Relaxed structures: SnZnSe2

In SnZnSe2, every Zn atom was replaced by Cd or Hg. Each began in the structure of SnZnSe2, and the atoms and the lattice relaxed within its symmetry.

SnZnSe2 (P3m1), unstable to distortion according to a learned potential, relaxed in r2SCAN+rVV10 (VASP):
{"group": "P3m1", "cell": {"a": 3.993, "c": 15.937}, "sites": [["Se", "1b", "1/3", "2/3", 0.3454], ["Se", "1b", "1/3", "2/3", 0.6489], ["Se", "1c", "2/3", "1/3", 0.1545], ["Se", "1c", "2/3", "1/3", 0.8504], ["Sn", "1a", 0, 0, 0.0622], ["Sn", "1c", "2/3", "1/3", 0.4379], ["Zn", "1a", 0, 0, 0.8845], ["Zn", "1c", "2/3", "1/3", 0.6163]]}

SnCdSe2 (P3m1), unstable to distortion according to a learned potential, relaxed in r2SCAN+rVV10 (VASP):
{"group": "P3m1", "cell": {"a": 4.239, "c": 15.877}, "sites": [["Cd", "1a", 0, 0, 0.8876], ["Cd", "1c", "2/3", "1/3", 0.613], ["Se", "1b", "1/3", "2/3", 0.3411], ["Se", "1b", "1/3", "2/3", 0.6553], ["Se", "1c", "2/3", "1/3", 0.1588], ["Se", "1c", "2/3", "1/3", 0.8441], ["Sn", "1a", 0, 0, 0.0748], ["Sn", "1c", "2/3", "1/3", 0.4253]]}

SnCdSe2 (P3m1), unstable to distortion according to a learned potential, relaxed in rev-vdW-DF2 (VASP):
{"group": "P3m1", "cell": {"a": 4.267, "c": 15.823}, "sites": [["Cd", "1a", 0, 0, 0.8888], ["Cd", "1c", "2/3", "1/3", 0.6118], ["Se", "1b", "1/3", "2/3", 0.3367], ["Se", "1b", "1/3", "2/3", 0.6567], ["Se", "1c", "2/3", "1/3", 0.1631], ["Se", "1c", "2/3", "1/3", 0.8428], ["Sn", "1a", 0, 0, 0.0776], ["Sn", "1c", "2/3", "1/3", 0.4225]]}

SnHgSe2 (P3m1), unstable to distortion according to a learned potential, relaxed in rev-vdW-DF2 (VASP):
{"group": "P3m1", "cell": {"a": 4.278, "c": 15.791}, "sites": [["Hg", "1a", 0, 0, 0.8924], ["Hg", "1c", "2/3", "1/3", 0.6074], ["Se", "1b", "1/3", "2/3", 0.3375], ["Se", "1b", "1/3", "2/3", 0.6604], ["Se", "1c", "2/3", "1/3", 0.1624], ["Se", "1c", "2/3", "1/3", 0.8401], ["Sn", "1a", 0, 0, 0.0774], ["Sn", "1c", "2/3", "1/3", 0.4224]]}

SnCdSe2 (P3m1), held on the lattice of SnZnSe2, relaxed in r2SCAN+rVV10 (VASP):
{"group": "P3m1", "cell": {"a": 3.994, "c": 15.946}, "sites": [["Cd", "1a", 0, 0, 0.8982], ["Cd", "1c", "2/3", "1/3", 0.6018], ["Se", "1b", "1/3", "2/3", 0.3337], ["Se", "1b", "1/3", "2/3", 0.6653], ["Se", "1c", "2/3", "1/3", 0.1659], ["Se", "1c", "2/3", "1/3", 0.8351], ["Sn", "1a", 0, 0, 0.0756], ["Sn", "1c", "2/3", "1/3", 0.4243]]}

SnCdSe2 (P3m1), held on the lattice of SnZnSe2, relaxed in rev-vdW-DF2 (VASP):
{"group": "P3m1", "cell": {"a": 4.029, "c": 15.891}, "sites": [["Cd", "1a", 0, 0, 0.8977], ["Cd", "1c", "2/3", "1/3", 0.6023], ["Se", "1b", "1/3", "2/3", 0.3308], ["Se", "1b", "1/3", "2/3", 0.6671], ["Se", "1c", "2/3", "1/3", 0.1688], ["Se", "1c", "2/3", "1/3", 0.8334], ["Sn", "1a", 0, 0, 0.0772], ["Sn", "1c", "2/3", "1/3", 0.4228]]}
